Relaxed structures: YTe

In YTe, every Y atom was replaced by In or La. Each began in the structure of YTe, and the atoms and the lattice relaxed within its symmetry.

LaTe (Fm-3m), held on the lattice of YTe, relaxed in PBE (VASP):
{"group": "Fm-3m", "cell": {"a": 6.168}, "sites": [["La", "4a", 0, 0, 0], ["Te", "4b", 0, 0, 0.5]]}
